Crystal record: SnIn4S7 (P-3m1)

This crystal was derived from SnSb4Te7 (P-3m1) by replacing Sb by In, then replacing Te by S.

Structure relaxed by r2SCAN+rVV10 in the program VASP. Also run on that structure: the hybrid HSE06 (VASP). Relaxed separately: rev-vdW-DF2 (VASP).

Computing times, on virtual CPUs of a shared Intel Xeon server
Method | k-points | One run
r2SCAN+rVV10 (VASP) | 8×8×1 | 3.6 min on 2 CPUs
rev-vdW-DF2 (VASP) | 8×8×1 | 2.2 min on 2 CPUs
v2-sregTM (VASP) | 8×8×1 | 3.3 min on 1 CPU
HSE06 (VASP) | 5×5×1 | 5.6 min on 16 CPUs
One run is the wall time to compute the 12-atom cell from scratch, at fixed geometry with those k-points, plus any analysis of its bands, orbitals and charges, which differs between methods.

The formation energy's elemental references include the S8 molecule.

The crystal is trigonal, P-3m1 (No. 164), with a = 3.842 Å, c = 21.313 Å. Its sites are Sn 1a (0, 0, 0); In 2d (1/3, 2/3, 0.1661), 2d (1/3, 2/3, 0.4168); S 1b (0, 0, 1/2), 2c (0, 0, 0.2224), 2d (2/3, 1/3, 0.3605), 2d (2/3, 1/3, 0.0832). In has 6 S at 2.52 to 2.84 Å; Sn has 6 S at 2.84 Å.

Method | Band gap (eV) | Formation energy (eV/atom) | Volume per atom (Å³)
r2SCAN+rVV10 | 0.16 | −0.731 | 22.70
HSE06 | 0.46 | n/a | n/a
rev-vdW-DF2 | 0.00 | −0.625 | 22.82